Relaxed structures: WPt2Cu

In WPt2Cu, every Pt atom was replaced by Al or Ag. Each began in the structure of WPt2Cu, and the atoms and the lattice relaxed within its symmetry.

WPt2Cu (P4/mmm), relaxed in LDA (GPAW):
{"group": "P4/mmm", "cell": {"a": 2.745, "c": 7.354}, "sites": [["Cu", "1b", 0, 0, 0.5], ["Pt", "2h", 0.5, 0.5, 0.2571], ["W", "1a", 0, 0, 0]]}

WPt2Cu (P4/mmm), relaxed in SG4 (VASP):
{"group": "P4/mmm", "cell": {"a": 2.764, "c": 7.416}, "sites": [["Cu", "1b", 0, 0, 0.5], ["Pt", "2h", 0.5, 0.5, 0.2568], ["W", "1a", 0, 0, 0]]}

WPt2Cu (P4/mmm), relaxed in LAK (VASP):
{"group": "P4/mmm", "cell": {"a": 2.812, "c": 7.529}, "sites": [["Cu", "1b", 0, 0, 0.5], ["Pt", "2h", 0.5, 0.5, 0.2517], ["W", "1a", 0, 0, 0]]}

WAl2Cu (P4/mmm), unstable to distortion according to a learned potential, relaxed in r2SCAN (VASP):
{"group": "P4/mmm", "cell": {"a": 2.724, "c": 7.61}, "sites": [["Al", "2h", 0.5, 0.5, 0.2695], ["Cu", "1b", 0, 0, 0.5], ["W", "1a", 0, 0, 0]]}

WAl2Cu (P4/mmm), unstable to distortion according to a learned potential, relaxed in LDA (GPAW):
{"group": "P4/mmm", "cell": {"a": 2.701, "c": 7.507}, "sites": [["Al", "2h", 0.5, 0.5, 0.27], ["Cu", "1b", 0, 0, 0.5], ["W", "1a", 0, 0, 0]]}

WAl2Cu (P4/mmm), unstable to distortion according to a learned potential, relaxed in SG4 (VASP):
{"group": "P4/mmm", "cell": {"a": 2.722, "c": 7.599}, "sites": [["Al", "2h", 0.5, 0.5, 0.2684], ["Cu", "1b", 0, 0, 0.5], ["W", "1a", 0, 0, 0]]}

WAl2Cu (P4/mmm), unstable to distortion according to a learned potential, relaxed in LAK (VASP):
{"group": "P4/mmm", "cell": {"a": 2.726, "c": 7.764}, "sites": [["Al", "2h", 0.5, 0.5, 0.2663], ["Cu", "1b", 0, 0, 0.5], ["W", "1a", 0, 0, 0]]}

WAg2Cu (P4/mmm), relaxed in r2SCAN (VASP):
{"group": "P4/mmm", "cell": {"a": 2.717, "c": 8.296}, "sites": [["Ag", "2h", 0.5, 0.5, 0.2678], ["Cu", "1b", 0, 0, 0.5], ["W", "1a", 0, 0, 0]]}

WAg2Cu (P4/mmm), relaxed in LDA (GPAW):
{"group": "P4/mmm", "cell": {"a": 2.68, "c": 8.067}, "sites": [["Ag", "2h", 0.5, 0.5, 0.2672], ["Cu", "1b", 0, 0, 0.5], ["W", "1a", 0, 0, 0]]}

WAg2Cu (P4/mmm), relaxed in SG4 (VASP):
{"group": "P4/mmm", "cell": {"a": 2.707, "c": 8.165}, "sites": [["Ag", "2h", 0.5, 0.5, 0.2666], ["Cu", "1b", 0, 0, 0.5], ["W", "1a", 0, 0, 0]]}

WAg2Cu (P4/mmm), relaxed in LAK (VASP):
{"group": "P4/mmm", "cell": {"a": 2.75, "c": 8.622}, "sites": [["Ag", "2h", 0.5, 0.5, 0.2661], ["Cu", "1b", 0, 0, 0.5], ["W", "1a", 0, 0, 0]]}

WAl2Cu (P4/mmm), held on the lattice of WPt2Cu, relaxed in r2SCAN (VASP):
{"group": "P4/mmm", "cell": {"a": 2.784, "c": 7.443}, "sites": [["Al", "2h", 0.5, 0.5, 0.2698], ["Cu", "1b", 0, 0, 0.5], ["W", "1a", 0, 0, 0]]}

WAl2Cu (P4/mmm), held on the lattice of WPt2Cu, relaxed in PBEsol (VASP):
{"group": "P4/mmm", "cell": {"a": 2.766, "c": 7.414}, "sites": [["Al", "2h", 0.5, 0.5, 0.2694], ["Cu", "1b", 0, 0, 0.5], ["W", "1a", 0, 0, 0]]}

WAl2Cu (P4/mmm), held on the lattice of WPt2Cu, relaxed in LDA (GPAW):
{"group": "P4/mmm", "cell": {"a": 2.745, "c": 7.354}, "sites": [["Al", "2h", 0.5, 0.5, 0.2704], ["Cu", "1b", 0, 0, 0.5], ["W", "1a", 0, 0, 0]]}

WAl2Cu (P4/mmm), held on the lattice of WPt2Cu, relaxed in SG4 (VASP):
{"group": "P4/mmm", "cell": {"a": 2.764, "c": 7.416}, "sites": [["Al", "2h", 0.5, 0.5, 0.2692], ["Cu", "1b", 0, 0, 0.5], ["W", "1a", 0, 0, 0]]}

WAl2Cu (P4/mmm), held on the lattice of WPt2Cu, relaxed in LAK (VASP):
{"group": "P4/mmm", "cell": {"a": 2.811, "c": 7.533}, "sites": [["Al", "2h", 0.5, 0.5, 0.2669], ["Cu", "1b", 0, 0, 0.5], ["W", "1a", 0, 0, 0]]}
